Relaxed structures from a DFT study of Sb on Ti's site in TiO2 (P42/mnm)

They can include metastable forms and reference structures, such as a clean host or a free molecule. Learned potentials proposed many of the starting structures, and made any amorphous part.

A periodic cell (O52SbTi25, charge -1), relaxed in DD-RSH-CAM:
78
Lattice="9.1927 0 -2.9531 0 4.5963 -8.8593 4.5963 9.1927 0" pbc="T T T"
Ti 6.889 6.887 -10.315
O 10.084 8.299 -10.311
O 8.289 10.065 -10.325
Ti 11.446 11.46 -10.321
O 10.066 12.892 -10.312
O 8.25 5.548 -10.101
Sb 0.006 4.602 -8.852
Ti 4.618 9.218 -8.852
O 5.989 10.665 -8.85
O 7.75 12.425 -8.856
O 12.349 12.374 -8.851
Ti 4.603 4.632 -8.845
Ti 9.217 4.617 -8.78
O 5.966 6.034 -8.83
O 10.624 6.025 -8.839
O 1.534 6.113 -8.849
O 3.248 7.845 -8.848
O 7.768 7.812 -8.828
Ti 9.172 9.177 -8.847
O 10.568 10.585 -8.842
O 5.474 3.717 -7.39
O 3.714 5.499 -7.36
Ti 6.909 6.903 -7.355
Ti 2.345 6.95 -7.36
O 5.507 8.334 -7.39
O 10.078 8.303 -7.371
O 3.711 10.098 -7.383
O 8.298 10.085 -7.373
O 12.9 10.108 -7.442
Ti 6.912 11.502 -7.354
Ti 11.494 11.511 -7.41
O 8.291 5.503 -7.31
O 0.952 3.658 -7.146
O 3.238 3.179 -5.877
O 7.751 3.212 -5.921
Ti 4.583 4.577 -5.896
Ti 9.178 4.58 -5.88
O 6.009 6.01 -5.899
O 10.587 5.989 -5.913
O 3.212 7.809 -5.883
O 7.79 7.788 -5.897
Ti 4.622 9.219 -5.918
Ti 9.216 9.222 -5.901
O 6.048 10.587 -5.875
O 10.561 10.619 -5.919
O 12.849 10.141 -4.649
O 5.508 8.296 -4.487
Ti 2.306 2.288 -4.386
Ti 6.885 2.296 -4.442
O 0.9 3.691 -4.355
O 5.501 3.714 -4.424
O 10.087 3.7 -4.413
O 3.721 5.495 -4.426
O 8.293 5.464 -4.407
Ti 11.454 6.849 -4.434
Ti 2.303 6.901 -4.42
Ti 6.89 6.895 -4.442
O 10.084 8.3 -4.437
O 8.325 10.081 -4.407
O 3.23 3.213 -2.955
O 6.031 5.986 -2.968
O 3.174 7.774 -2.958
O 7.833 7.765 -2.967
Ti 4.582 9.183 -3.019
Ti 9.197 9.166 -2.952
O 1.449 1.425 -2.944
O 6.048 1.374 -2.941
O 7.809 3.134 -2.946
Ti 4.627 4.623 -2.95
Ti 9.181 4.579 -2.945
O 10.55 5.953 -2.948
O 12.262 7.683 -2.947
O 5.55 8.253 -1.695
O 3.732 0.906 -1.483
Ti 2.355 2.34 -1.475
O 5.509 3.734 -1.472
O 3.715 5.498 -1.485
Ti 6.91 6.911 -1.481
